Relaxed structures: Y2Mn2N3Cl3

In Y2Mn2N3Cl3, every Y atom was replaced by Sc or In. Each began in the structure of Y2Mn2N3Cl3, and the atoms and the lattice relaxed within its symmetry.

In2Mn2N3Cl3 (P-6m2), held on the lattice of Y2Mn2N3Cl3, spin-polarized, relaxed in PBE:
{"group": "P-6m2", "cell": {"a": 3.734, "c": 14.993}, "sites": [["Cl", "1a", 0, 0, 0], ["Cl", "2i", "2/3", "1/3", 0.3155], ["In", "2g", 0, 0, 0.1896], ["Mn", "1c", "1/3", "2/3", 0], ["Mn", "1f", "2/3", "1/3", 0.5], ["N", "1b", 0, 0, 0.5], ["N", "2h", "1/3", "2/3", 0.1366]]}
